Relaxed structures: Sr3Ti2O6

The amount of N in Sr3Ti2O6 was varied, by putting it in place of one O atom (next to 1 Ti) in cells of 55, 22 and 11 atoms. In each cell the atoms and the lattice relaxed.

Sr3Ti2O6 (I4/mmm), relaxed in PBEsol (our DFT code):
{"group": "I4/mmm", "cell": {"a": 3.895, "c": 19.811}, "sites": [["O", "4e", 0, 0, 0.3051], ["O", "8g", 0, 0.5, 0.0889], ["Sr", "2a", 0, 0, 0], ["Sr", "4e", 0, 0, 0.1817], ["Ti", "4e", 0, 0, 0.4028]]}

Sr3Ti2O6 (I4/mmm), relaxed in BLYP (VASP):
{"group": "I4/mmm", "cell": {"a": 3.983, "c": 20.442}, "sites": [["O", "4e", 0, 0, 0.3051], ["O", "8g", 0, 0.5, 0.0889], ["Sr", "2a", 0, 0, 0], ["Sr", "4e", 0, 0, 0.1825], ["Ti", "4e", 0, 0, 0.402]]}

Sr3Ti2O6 (I4/mmm), relaxed in HSE12s+SOC (our DFT code):
{"group": "I4/mmm", "cell": {"a": 3.867, "c": 20.144}, "sites": [["O", "4e", 0, 0, 0.3063], ["O", "8g", 0, 0.5, 0.0911], ["Sr", "2a", 0, 0, 0], ["Sr", "4e", 0, 0, 0.1837], ["Ti", "4e", 0, 0, 0.4036]]}

Sr3Ti2O6 (I4/mmm), relaxed in HSE06 (our DFT code):
{"group": "I4/mmm", "cell": {"a": 3.885, "c": 20.206}, "sites": [["O", "4e", 0, 0, 0.306], ["O", "8g", 0, 0.5, 0.091], ["Sr", "2a", 0, 0, 0], ["Sr", "4e", 0, 0, 0.1834], ["Ti", "4e", 0, 0, 0.4031]]}

N substituting for O (next to 1 Ti) in Sr3Ti2O6 (I4/mmm), 3.33% N, relaxed in r2SCAN (our DFT code):
{"group": "I4", "cell": {"a": 8.743, "c": 20.111}, "sites": [["N", "2a", 0, 0, 0.8942], ["O", "2a", 0, 0, 0.5046], ["O", "4b", 0, 0.5, 0.1111], ["O", "4b", 0, 0.5, 0.2898], ["O", "8c", 0.0988, 0.1967, 0.6124], ["O", "8c", 0.099, 0.2007, 0.1101], ["O", "8c", 0.0995, 0.2, 0.2897], ["O", "8c", 0.1001, 0.1995, 0.786], ["O", "8c", 0.1015, 0.6996, 0.3941], ["O", "8c", 0.1049, 0.6941, 0.0064], ["Sr", "2a", 0, 0, 0.0192], ["Sr", "2a", 0, 0, 0.2002], ["Sr", "2a", 0, 0, 0.3805], ["Sr", "8c", 0.1011, 0.6961, 0.7003], ["Sr", "8c", 0.1013, 0.6981, 0.8829], ["Sr", "8c", 0.1016, 0.6957, 0.5174], ["Ti", "2a", 0, 0, 0.5967], ["Ti", "2a", 0, 0, 0.8053], ["Ti", "8c", 0.1009, 0.6995, 0.1035], ["Ti", "8c", 0.1024, 0.6995, 0.2967]]}

N substituting for O (next to 1 Ti) in Sr3Ti2O6 (I4/mmm), 3.33% N, relaxed in PBEsol (our DFT code):
{"group": "I4", "cell": {"a": 8.711, "c": 19.855}, "sites": [["N", "2a", 0, 0, 0.8943], ["O", "2a", 0, 0, 0.5044], ["O", "4b", 0, 0.5, 0.1118], ["O", "4b", 0, 0.5, 0.2892], ["O", "8c", 0.0993, 0.1981, 0.6125], ["O", "8c", 0.0995, 0.2005, 0.1109], ["O", "8c", 0.0996, 0.1999, 0.2888], ["O", "8c", 0.1005, 0.2003, 0.7859], ["O", "8c", 0.1014, 0.7004, 0.3945], ["O", "8c", 0.1028, 0.6944, 0.0059], ["Sr", "2a", 0, 0, 0.0195], ["Sr", "2a", 0, 0, 0.2001], ["Sr", "2a", 0, 0, 0.3803], ["Sr", "8c", 0.1002, 0.7003, 0.8822], ["Sr", "8c", 0.1005, 0.6978, 0.7003], ["Sr", "8c", 0.1008, 0.6968, 0.518], ["Ti", "2a", 0, 0, 0.5987], ["Ti", "2a", 0, 0, 0.8034], ["Ti", "8c", 0.1008, 0.6995, 0.103], ["Ti", "8c", 0.1017, 0.6997, 0.2972]]}

N substituting for O (next to 1 Ti) in Sr3Ti2O6 (I4/mmm), 3.33% N, relaxed in HSE06 (our DFT code):
{"group": "I4", "cell": {"a": 8.697, "c": 20.217}, "sites": [["N", "2a", 0, 0, 0.8938], ["O", "2a", 0, 0, 0.5051], ["O", "4b", 0, 0.5, 0.1096], ["O", "4b", 0, 0.5, 0.2911], ["O", "8c", 0.0982, 0.1954, 0.6119], ["O", "8c", 0.0985, 0.2009, 0.1086], ["O", "8c", 0.0996, 0.6986, 0.3939], ["O", "8c", 0.0999, 0.1991, 0.7864], ["O", "8c", 0.1004, 0.1998, 0.2912], ["O", "8c", 0.1062, 0.6943, 0.0071], ["Sr", "2a", 0, 0, 0.0188], ["Sr", "2a", 0, 0, 0.2004], ["Sr", "2a", 0, 0, 0.3807], ["Sr", "8c", 0.1023, 0.6929, 0.7001], ["Sr", "8c", 0.1025, 0.6937, 0.5165], ["Sr", "8c", 0.1027, 0.6947, 0.884], ["Ti", "2a", 0, 0, 0.5947], ["Ti", "2a", 0, 0, 0.807], ["Ti", "8c", 0.1012, 0.6996, 0.1044], ["Ti", "8c", 0.1044, 0.6993, 0.2954]]}

N substituting for O (next to 1 Ti) in Sr3Ti2O6 (I4/mmm), 8.33% N, relaxed in r2SCAN (our DFT code):
22
Lattice="-3.915 3.915 0 -3.9152 -3.9152 0 1.9576 1.9576 10.0615" pbc="T T T"
O -3.904 -1.955 1.765
O -5.87 0.012 1.765
O -1.961 -0.012 1.765
O -3.927 1.955 1.765
Ti -1.958 1.958 1.943
Ti -1.958 -1.958 2.02
Sr -3.915 0 3.674
Sr 0 0 3.651
O -1.958 -1.958 3.903
O -1.958 1.958 3.874
O -3.915 0 6.182
N 0 0 6.162
Sr -1.958 -1.958 6.406
Sr -1.958 1.958 6.383
Ti 0 0 7.963
Ti -3.915 0 8.125
O -1.962 -0.001 8.323
O -3.916 1.953 8.323
O 0.001 1.962 8.323
O -1.953 3.916 8.323
Sr -1.958 1.958 10.049
Sr -1.958 -1.958 10.052

N substituting for O (next to 1 Ti) in Sr3Ti2O6 (I4/mmm), 8.33% N, relaxed in PBEsol (our DFT code):
22
Lattice="-3.8958 3.8958 0 -3.896 -3.896 0 1.948 1.948 9.9599" pbc="T T T"
O -3.889 -1.944 1.741
O -5.84 0.007 1.741
O -1.952 -0.007 1.741
O -3.903 1.944 1.741
Ti -1.948 1.948 1.939
Ti -1.948 -1.948 1.988
Sr -3.896 0 3.625
Sr 0 0 3.61
O -1.948 1.948 3.846
O -1.948 -1.948 3.867
O -3.896 0 6.11
N 0 0 6.093
Sr -1.948 -1.948 6.344
Sr -1.948 1.948 6.328
Ti 0 0 7.9
Ti -3.896 0 8.028
O -1.956 -0.001 8.244
O -3.896 1.94 8.244
O 0.001 1.956 8.244
O -1.94 3.896 8.244
Sr -1.948 1.948 9.948
Sr -1.948 -1.948 9.951

N substituting for O (next to 1 Ti) in Sr3Ti2O6 (I4/mmm), 8.33% N, relaxed in HSE06 (our DFT code):
22
Lattice="-3.8969 3.8969 0 -3.8973 -3.8973 0 1.9487 1.9487 10.0817" pbc="T T T"
O -3.879 -1.947 1.784
O -5.844 0.018 1.784
O -1.951 -0.018 1.784
O -3.915 1.946 1.784
Ti -1.948 1.948 1.915
Ti -1.949 -1.949 2.043
Sr -3.897 0 3.7
Sr 0 0 3.662
O -1.949 -1.949 3.902
O -1.948 1.948 3.866
O -3.897 0 6.203
N 0 0 6.183
Sr -1.949 -1.949 6.41
Sr -1.948 1.948 6.371
Ti 0 0 7.962
Ti -3.897 0 8.182
O -1.95 -0.002 8.325
O -3.898 1.947 8.325
O 0.002 1.95 8.325
O -1.947 3.898 8.325
Sr -1.949 -1.949 10.074
Sr -1.948 1.948 10.072

N substituting for O (next to 1 Ti) in Sr3Ti2O6 (I4/mmm), 16.7% N, relaxed in r2SCAN (our DFT code):
11
Lattice="0 -3.9133 0 -3.9133 0 0 1.9566 -1.9566 -10.1398" pbc="T T T"
O -1.957 -3.913 -8.382
O 0 -1.957 -8.382
Ti 0 -3.913 -8.11
Sr -1.957 -1.957 -6.438
O 0 -3.913 -6.245
N -1.957 -1.957 -3.899
Sr 0 -3.913 -3.702
Ti -1.957 -1.957 -2.101
O -1.957 -3.913 -1.707
O 0 -1.957 -1.707
Sr 0 -3.913 -0.027

N substituting for O (next to 1 Ti) in Sr3Ti2O6 (I4/mmm), 16.7% N, relaxed in PBEsol (our DFT code):
11
Lattice="0 -3.8922 0 -3.8922 0 0 1.9461 -1.9461 -10.0482" pbc="T T T"
O -1.946 -3.892 -8.311
O 0 -1.946 -8.311
Ti 0 -3.892 -8.039
Sr -1.946 -1.946 -6.384
O 0 -3.892 -6.185
N -1.946 -1.946 -3.874
Sr 0 -3.892 -3.666
Ti -1.946 -1.946 -2.071
O -1.946 -3.892 -1.687
O 0 -1.946 -1.687
Sr 0 -3.892 -0.026

N substituting for O (next to 1 Ti) in Sr3Ti2O6 (I4/mmm), 16.7% N, relaxed in BLYP (VASP):
11
Lattice="0 -3.9846 0 -3.9846 0 0 1.9923 -1.9923 -10.3444" pbc="T T T"
O -1.992 -3.985 -8.553
O 0 -1.992 -8.553
Ti 0 -3.985 -8.261
Sr -1.992 -1.992 -6.559
O 0 -3.985 -6.362
N -1.992 -1.992 -3.978
Sr 0 -3.985 -3.786
Ti -1.992 -1.992 -2.158
O -1.992 -3.985 -1.74
O 0 -1.992 -1.74
Sr 0 -3.985 -0.033

N substituting for O (next to 1 Ti) in Sr3Ti2O6 (I4/mmm), 16.7% N, relaxed in HSE12s+SOC (our DFT code):
11
Lattice="0 -3.8834 0 -3.8834 0 0 1.9417 -1.9417 -10.119" pbc="T T T"
O -1.942 -3.883 -8.345
O 0 -1.942 -8.345
Ti 0 -3.883 -8.09
Sr -1.942 -1.942 -6.414
O 0 -3.883 -6.247
N -1.942 -1.942 -3.882
Sr 0 -3.883 -3.703
Ti -1.942 -1.942 -2.105
O -1.942 -3.883 -1.716
O 0 -1.942 -1.716
Sr 0 -3.883 -0.032

N substituting for O (next to 1 Ti) in Sr3Ti2O6 (I4/mmm), 16.7% N, relaxed in HSE06 (our DFT code):
11
Lattice="0 -3.9007 0 -3.9007 0 0 1.9504 -1.9504 -10.1438" pbc="T T T"
O -1.95 -3.901 -8.37
O 0 -1.95 -8.37
Ti 0 -3.901 -8.108
Sr -1.95 -1.95 -6.437
O 0 -3.901 -6.257
N -1.95 -1.95 -3.894
Sr 0 -3.901 -3.708
Ti -1.95 -1.95 -2.109
O -1.95 -3.901 -1.719
O 0 -1.95 -1.719
Sr 0 -3.901 -0.029
